Crystal record: LiGaS2 (I-42d)

The starting structure is that of AgGaS2 (Cc), with Ag replaced by Li.

The geometry is from PBE (GPAW, 400 eV cutoff) under symmetry constraints. Single-point runs followed with the hybrid HSE06@PBE (GPAW) and MS2 (GPAW). Values from the machine-learned potential SevenNet-0 follow a separate relaxation.

Computing times, on virtual CPUs of a shared server
Method | k-points | One run
PBE (GPAW) | 6×6×6 | 2.4 min on 2 CPUs
MS2 (GPAW) | 6×6×6 | 16 min on 2 CPUs
HSE06@PBE (GPAW) | 3×3×3 | 68 s on 2 CPUs
SevenNet-0 | n/a | under 1 s on 1 CPU
One run is the wall time to compute the 8-atom cell from scratch, at fixed geometry with those k-points, plus any analysis of its bands, orbitals and charges, which differs between methods.

The formation energy's elemental references include the S8 molecule.

Property | Method and value
Band gap (eV) | PBE gives 2.84, HSE06@PBE gives 3.84, MS2 gives 3.34
Formation energy (eV/atom) | PBE gives −1.037, SevenNet-0 gives −1.027
Volume per atom (Å³) | PBE gives 20.75, SevenNet-0 gives 20.45
Bulk modulus (GPa) | PBE gives 45, SevenNet-0 gives 39
Harmonic-mean electron mass (m_e) | PBE gives 0.358, MS2 gives 0.376
Harmonic-mean hole mass (m_e) | PBE gives 0.59, MS2 gives 0.61
Shear modulus (GPa) | PBE gives 22, SevenNet-0 gives 20
Debye temperature from elasticity (K) | PBE gives 336, SevenNet-0 gives 322
Highest TO phonon at Γ (cm⁻¹) | PBE gives 367, SevenNet-0 gives 325

In PBE the gap is direct; the valence edge is mainly S p; the conduction edge is mainly Ga s, S s and S p.

A sample of this composition has been made, with a cell that fits Pna21 (quoted by Vu et al., 2020).

At 0 K, PBE finds no imaginary vibration at the zone centre.

{"space_group": "I-42d (No. 122)", "abc_angstrom": [5.635, 5.635, 10.453], "angles": [90, 90, 90], "sites": [["Li", "4b", 0, 0, 0.5], ["S", "8d", 0.25, 0.2688, 0.375], ["Ga", "4a", 0, 0, 0]]}

Li has 4 S at 2.45 Å; Ga has 4 S at 2.32 Å.